Pd3Ag2CuSn2 (Pmm2)

The starting structure is that of Ag3Sn (Pmmn), with 1/2 of the Ag replaced by Pd and 1/6 of the Ag replaced by Cu in one ordered arrangement.

Structure relaxed by r2SCAN in our DFT code. Relaxed separately: PBEsol (our DFT code) and the machine-learned potential PET-OMAD-S.

Computing times, on virtual CPUs of a shared Intel Xeon (Granite Rapids) server
Method | k-points | One run
r2SCAN (our DFT code) | 9×7×8 | 87 s on 8 CPUs
r2SCAN (VASP) | 9×7×8 | not given
PBEsol (our DFT code) | 9×7×8 | 1.9 min on 4 CPUs
r2SCAN (our DFT code, second run) | 9×7×8 | 57 s on 4 CPUs
PET-OMAD-S | n/a | under 1 s on 1 CPU
One run is the wall time to compute the 8-atom cell from scratch, at fixed geometry with those k-points, plus any analysis of its bands, orbitals and charges, which differs between methods.

The density of states is a broadened average over interpolated bands, and can be 20% or more from the value at the Fermi level itself.

Formation energy (eV/atom): r2SCAN gives −0.216, PBEsol gives −0.266, PET-OMAD-S gives −0.260
Bulk modulus (GPa): PBEsol gives 143, PET-OMAD-S gives 135
Density of states within 0.4 eV of E_F (states/eV per atom): r2SCAN gives 0.36, PBEsol gives 0.39
Shear modulus (GPa): PBEsol gives 34, PET-OMAD-S gives 35

At 0 K, PBEsol finds no imaginary vibration at the zone centre.

{"space_group": "Pmm2 (No. 25)", "abc_angstrom": [4.655, 5.783, 4.905], "angles": [90, 90, 90], "sites": [["Cu", "1c", 0.5, 0, 0.6743], ["Pd", "1b", 0, 0.5, 0.3394], ["Pd", "2h", 0.5, 0.2439, 0.168], ["Ag", "2g", 0, 0.2462, 0.8328], ["Sn", "1a", 0, 0, 0.3261], ["Sn", "1d", 0.5, 0.5, 0.6588]]}